Relaxed structures: Sb2SeTe2

In Sb2SeTe2, one Sb atom in 14 (next to 3 Se and 3 Te) was replaced by Mg, Si or Ge. All runs used one cell of 35 atoms, in which the atoms and the lattice relaxed.

Mg substituting for Sb (next to 3 Se and 3 Te) in Sb2SeTe2 (R3m), 1 in 14, relaxed in PBE+D3(BJ) (VASP):
{"group": "R3", "cell": {"a": 11.014, "c": 29.182}, "sites": [["Mg", "3a", 0, 0, 0.1656], ["Sb", "3a", 0, 0, 0.9728], ["Sb", "9b", 0.0443, 0.8067, 0.6373], ["Sb", "9b", 0.0501, 0.8089, 0.8342], ["Sb", "9b", 0.1413, 0.424, 0.168], ["Sb", "9b", 0.142, 0.4277, 0.9728], ["Se", "3a", 0, 0, 0.7829], ["Se", "9b", 0.0481, 0.8094, 0.4496], ["Se", "9b", 0.148, 0.4354, 0.7861], ["Te", "3a", 0, 0, 0.3663], ["Te", "3a", 0, 0, 0.5692], ["Te", "9b", 0.0459, 0.8151, 0.234], ["Te", "9b", 0.0473, 0.8093, 0.0326], ["Te", "9b", 0.1425, 0.429, 0.5688], ["Te", "9b", 0.1435, 0.4307, 0.3645]]}

Si substituting for Sb (next to 3 Se and 3 Te) in Sb2SeTe2 (R3m), 1 in 14, spin-polarized, relaxed in PBE+D3(BJ) (VASP):
{"group": "R3", "cell": {"a": 11.009, "c": 29.124}, "sites": [["Sb", "3a", 0, 0, 0.9721], ["Sb", "9b", 0.0416, 0.8032, 0.6365], ["Sb", "9b", 0.0462, 0.8051, 0.8347], ["Sb", "9b", 0.1412, 0.428, 0.9734], ["Sb", "9b", 0.145, 0.4212, 0.168], ["Se", "3a", 0, 0, 0.7835], ["Se", "9b", 0.0503, 0.8101, 0.4494], ["Se", "9b", 0.1658, 0.4574, 0.7873], ["Si", "3a", 0, 0, 0.1659], ["Te", "3a", 0, 0, 0.3668], ["Te", "3a", 0, 0, 0.5668], ["Te", "9b", 0.0451, 0.8173, 0.2338], ["Te", "9b", 0.0466, 0.8078, 0.0319], ["Te", "9b", 0.1404, 0.4317, 0.3652], ["Te", "9b", 0.143, 0.4272, 0.5682]]}

Ge substituting for Sb (next to 3 Se and 3 Te) in Sb2SeTe2 (R3m), 1 in 14, relaxed in PBE+D3(BJ) (VASP):
{"group": "R3", "cell": {"a": 11.01, "c": 29.183}, "sites": [["Ge", "3a", 0, 0, 0.8333], ["Sb", "3a", 0, 0, 0.0271], ["Sb", "9b", 0.047, 0.2389, 0.694], ["Sb", "9b", 0.0514, 0.243, 0.4989], ["Sb", "9b", 0.1392, 0.7097, 0.0292], ["Sb", "9b", 0.1421, 0.7168, 0.8324], ["Se", "3a", 0, 0, 0.2168], ["Se", "9b", 0.0459, 0.2305, 0.8823], ["Se", "9b", 0.1422, 0.7144, 0.217], ["Te", "3a", 0, 0, 0.4316], ["Te", "3a", 0, 0, 0.634], ["Te", "9b", 0.0452, 0.236, 0.3014], ["Te", "9b", 0.0481, 0.2381, 0.098], ["Te", "9b", 0.1419, 0.7136, 0.6342], ["Te", "9b", 0.1469, 0.7133, 0.4317]]}
